Relaxed structures: TiMo5

Films of TiMo5 with (101) faces were cut to different thicknesses. Each has the bulk's composition, and bare surfaces. Indices refer to the conventional cell of the ordered crystal (P4/mmm). On the cubic axes of the simpler crystal in which Ti and Mo aren't told apart, (101) is of the type {310}. The in-plane lattice was held at the bulk's, and all atoms relaxed.

TiMo5 (P4/mmm), relaxed in PBE (VASP):
{"group": "P4/mmm", "cell": {"a": 3.157, "c": 9.523}, "sites": [["Mo", "1b", 0, 0, 0.5], ["Mo", "2g", 0, 0, 0.1706], ["Mo", "2h", 0.5, 0.5, 0.3324], ["Ti", "1c", 0.5, 0.5, 0]]}

The (101) surface of TiMo5 (P4/mmm), 6.0 Å film, relaxed in PBE (VASP):
12
Lattice="10.0328 0 0 0 3.1567 0 0 0 17.9881" pbc="T T F"
Mo 1.691 0 6.685
Mo 6.438 1.578 6.697
Mo 4.623 0 7.421
Ti 9.597 1.578 7.486
Mo 2.511 1.578 8.434
Mo 7.527 0 8.493
Mo 0.519 0 9.495
Mo 5.535 1.578 9.554
Ti 8.482 1.578 10.502
Mo 3.423 0 10.567
Mo 6.355 0 11.303
Mo 1.608 1.578 11.292

The (101) surface of TiMo5 (P4/mmm), 9.0 Å film, relaxed in PBE (VASP):
18
Lattice="10.0328 0 0 0 3.1567 0 0 0 20.9841" pbc="T T F"
Mo 1.673 0 6.691
Mo 6.414 1.578 6.712
Mo 4.587 0 7.486
Ti 9.604 1.578 7.497
Mo 7.515 0 8.479
Mo 2.518 1.578 8.472
Mo 0.539 0 9.477
Mo 5.544 1.578 9.533
Mo 3.526 0 10.492
Ti 8.543 1.578 10.492
Mo 6.514 0 11.507
Mo 1.509 1.578 11.451
Mo 9.57 0 12.505
Mo 4.534 1.578 12.512
Mo 2.466 0 13.498
Ti 7.481 1.578 13.487
Mo 5.379 0 14.293
Mo 0.638 1.578 14.272

The (101) surface of TiMo5 (P4/mmm), 12.0 Å film, relaxed in PBE (VASP):
24
Lattice="10.0328 0 0 0 3.1567 0 0 0 23.9801" pbc="T T F"
Mo 1.71 0 6.682
Mo 6.423 1.578 6.71
Mo 4.585 0 7.48
Ti 9.615 1.578 7.488
Mo 7.516 0 8.465
Mo 2.528 1.578 8.487
Mo 0.541 0 9.472
Mo 5.537 1.578 9.542
Mo 3.534 0 10.497
Ti 8.537 1.578 10.495
Mo 6.513 0 11.495
Mo 1.512 1.578 11.471
Mo 9.579 0 12.485
Mo 4.547 1.578 12.509
Mo 2.525 0 13.483
Ti 7.555 1.578 13.485
Mo 0.522 1.578 14.438
Mo 5.518 0 14.508
Mo 8.576 0 15.515
Mo 3.531 1.578 15.493
Mo 1.474 0 16.501
Ti 6.477 1.578 16.492
Mo 4.349 0 17.298
Mo 9.669 1.578 17.27
